Relaxed structures: Nb4Ru5Pt

In Nb4Ru5Pt, every Pt atom was replaced by Cu or Ag. Each began in the structure of Nb4Ru5Pt, and the atoms and the lattice relaxed within its symmetry.

Nb4Ru5Pt (C2/m), relaxed in PBEsol (our DFT code):
{"group": "C2/m", "cell": {"a": 14.299, "b": 4.134, "c": 5.442, "beta": 108.79}, "sites": [["Nb", "4i", 0.087, 0.5, 0.8563], ["Nb", "4i", 0.1996, 0, 0.6348], ["Pt", "2c", 0, 0, 0.5], ["Ru", "2a", 0, 0, 0], ["Ru", "4i", 0.1125, 0.5, 0.3574], ["Ru", "4i", 0.2038, 0, 0.1228]]}

Nb4Ru5Pt (C2/m), relaxed in BEEF-vdW (VASP):
{"group": "C2/m", "cell": {"a": 14.484, "b": 4.197, "c": 5.512, "beta": 108.97}, "sites": [["Nb", "4i", 0.0869, 0.5, 0.8572], ["Nb", "4i", 0.1995, 0, 0.6343], ["Pt", "2c", 0, 0, 0.5], ["Ru", "2a", 0, 0, 0], ["Ru", "4i", 0.1137, 0.5, 0.3592], ["Ru", "4i", 0.2041, 0, 0.1218]]}

Nb4Ru5Pt (C2/m), relaxed in r2SCAN+rVV10 (our DFT code):
{"group": "C2/m", "cell": {"a": 14.355, "b": 4.159, "c": 5.457, "beta": 109.1}, "sites": [["Nb", "4i", 0.0865, 0.5, 0.8576], ["Nb", "4i", 0.1991, 0, 0.634], ["Pt", "2c", 0, 0, 0.5], ["Ru", "2a", 0, 0, 0], ["Ru", "4i", 0.1136, 0.5, 0.3593], ["Ru", "4i", 0.2044, 0, 0.123]]}

Nb4Ru5Pt (C2/m), relaxed in HSE06 (our DFT code):
{"group": "C2/m", "cell": {"a": 14.329, "b": 4.16, "c": 5.444, "beta": 109.39}, "sites": [["Nb", "4i", 0.0859, 0.5, 0.8606], ["Nb", "4i", 0.1989, 0, 0.6336], ["Pt", "2c", 0, 0, 0.5], ["Ru", "2a", 0, 0, 0], ["Ru", "4i", 0.1151, 0.5, 0.3606], ["Ru", "4i", 0.2055, 0, 0.1238]]}

Nb4Ru5Pt (C2/m), relaxed in LDA (SIESTA):
{"group": "C2/m", "cell": {"a": 14.241, "b": 4.114, "c": 5.414, "beta": 108.75}, "sites": [["Nb", "4i", 0.0871, 0.5, 0.8545], ["Nb", "4i", 0.1997, 0, 0.6349], ["Pt", "2c", 0, 0, 0.5], ["Ru", "2a", 0, 0, 0], ["Ru", "4i", 0.1121, 0.5, 0.3568], ["Ru", "4i", 0.2034, 0, 0.1224]]}

Nb4Ru5Cu (C2/m), relaxed in PBEsol (our DFT code):
{"group": "C2/m", "cell": {"a": 14.321, "b": 4.215, "c": 5.295, "beta": 110.33}, "sites": [["Cu", "2c", 0, 0, 0.5], ["Nb", "4i", 0.0834, 0.5, 0.8455], ["Nb", "4i", 0.1979, 0, 0.6329], ["Ru", "2a", 0, 0, 0], ["Ru", "4i", 0.1161, 0.5, 0.368], ["Ru", "4i", 0.2014, 0, 0.118]]}

Nb4Ru5Cu (C2/m), relaxed in r2SCAN+rVV10 (our DFT code):
{"group": "C2/m", "cell": {"a": 14.392, "b": 4.241, "c": 5.306, "beta": 110.7}, "sites": [["Cu", "2c", 0, 0, 0.5], ["Nb", "4i", 0.083, 0.5, 0.8452], ["Nb", "4i", 0.1976, 0, 0.6318], ["Ru", "2a", 0, 0, 0], ["Ru", "4i", 0.1167, 0.5, 0.3694], ["Ru", "4i", 0.2012, 0, 0.1168]]}

Nb4Ru5Cu (C2/m), relaxed in HSE06 (our DFT code):
{"group": "C2/m", "cell": {"a": 14.387, "b": 4.25, "c": 5.29, "beta": 111.11}, "sites": [["Cu", "2c", 0, 0, 0.5], ["Nb", "4i", 0.0825, 0.5, 0.8461], ["Nb", "4i", 0.1976, 0, 0.6307], ["Ru", "2a", 0, 0, 0], ["Ru", "4i", 0.1185, 0.5, 0.371], ["Ru", "4i", 0.2012, 0, 0.1157]]}

Nb4Ru5Ag (C2/m), relaxed in PBEsol (our DFT code):
{"group": "C2/m", "cell": {"a": 14.416, "b": 4.202, "c": 5.401, "beta": 109.35}, "sites": [["Ag", "2c", 0, 0, 0.5], ["Nb", "4i", 0.0876, 0.5, 0.8629], ["Nb", "4i", 0.2018, 0, 0.6378], ["Ru", "2a", 0, 0, 0], ["Ru", "4i", 0.1174, 0.5, 0.3694], ["Ru", "4i", 0.2013, 0, 0.1172]]}

Nb4Ru5Ag (C2/m), relaxed in BEEF-vdW (VASP):
{"group": "C2/m", "cell": {"a": 14.628, "b": 4.268, "c": 5.474, "beta": 109.51}, "sites": [["Ag", "2c", 0, 0, 0.5], ["Nb", "4i", 0.0881, 0.5, 0.8648], ["Nb", "4i", 0.202, 0, 0.6371], ["Ru", "2a", 0, 0, 0], ["Ru", "4i", 0.1186, 0.5, 0.3721], ["Ru", "4i", 0.2012, 0, 0.115]]}

Nb4Ru5Ag (C2/m), relaxed in r2SCAN+rVV10 (our DFT code):
{"group": "C2/m", "cell": {"a": 14.498, "b": 4.229, "c": 5.41, "beta": 109.72}, "sites": [["Ag", "2c", 0, 0, 0.5], ["Nb", "4i", 0.0873, 0.5, 0.8632], ["Nb", "4i", 0.2015, 0, 0.637], ["Ru", "2a", 0, 0, 0], ["Ru", "4i", 0.1185, 0.5, 0.3717], ["Ru", "4i", 0.2011, 0, 0.1161]]}

Nb4Ru5Ag (C2/m), relaxed in HSE06 (our DFT code):
{"group": "C2/m", "cell": {"a": 14.494, "b": 4.235, "c": 5.397, "beta": 110.06}, "sites": [["Ag", "2c", 0, 0, 0.5], ["Nb", "4i", 0.0869, 0.5, 0.8658], ["Nb", "4i", 0.2013, 0, 0.6365], ["Ru", "2a", 0, 0, 0], ["Ru", "4i", 0.1206, 0.5, 0.3724], ["Ru", "4i", 0.2019, 0, 0.117]]}

Nb4Ru5Ag (C2/m), relaxed in LDA (SIESTA):
{"group": "C2/m", "cell": {"a": 14.336, "b": 4.178, "c": 5.377, "beta": 109.23}, "sites": [["Ag", "2c", 0, 0, 0.5], ["Nb", "4i", 0.0875, 0.5, 0.8611], ["Nb", "4i", 0.2016, 0, 0.6375], ["Ru", "2a", 0, 0, 0], ["Ru", "4i", 0.1168, 0.5, 0.3689], ["Ru", "4i", 0.2012, 0, 0.117]]}
